Crystal record: Cu2AuGaSe4 (I-42m)

This crystal was built from Mg2AuGaSe4 (I-42m) by replacing Mg by Cu.

Method
Structure relaxed by r2SCAN in the program VASP. Relaxed separately: PBEsol (GPAW) and the machine-learned potential PET-MAD-S 1.6.

Computing times, on virtual CPUs of a shared Intel Xeon server
Method | k-points | One run
r2SCAN (VASP) | 9×9×9 | not given
r2SCAN (GPAW) | 9×9×9 | 4 min on 8 CPUs
PBEsol (GPAW) | 9×9×9 | 3.3 min on 6 CPUs
HSE06 (VASP) | 5×5×5 | not given
PET-MAD-S 1.6 | n/a | under 1 s on 1 CPU
One run is the wall time to compute the 8-atom cell from scratch, at fixed geometry with those k-points, plus any analysis of its bands, orbitals and charges, which differs between methods.

The density of states is a broadened average over interpolated bands, and can be 20% or more from the value at the Fermi level itself.

Structure
The crystal is tetragonal (I-42m). Its primitive cell in POSCAR format:
Cu2AuGaSe4
1.0
-2.8369 2.8369 5.5201
2.8369 -2.8369 5.5201
2.8369 2.8369 -5.5201
Cu Ga Se Au
2 1 4 1
Direct
0.25 0.75 0.5
0.75 0.25 0.5
0.5 0.5 0
0.1267 0.6067 0
0.3933 0.3933 0.52
0.6067 0.1267 0
0.8733 0.8733 0.48
0 0 0

Stability
At 0 K, PET-MAD-S 1.6 finds no imaginary vibration in a supercell of 64 atoms.

Properties
Method | Formation energy (eV/atom) | Volume per atom (Å³) | Bulk modulus (GPa) | Density of states at E_F (states/eV per atom)
r2SCAN | −0.310 | 22.21 | n/a | 0.62
PBEsol | −0.223 | 21.99 | n/a | 0.61
PET-MAD-S 1.6 | −0.294 | 22.27 | 68 | n/a

It has no band gap in r2SCAN, and the states at the Fermi level are mainly Se p and Cu d.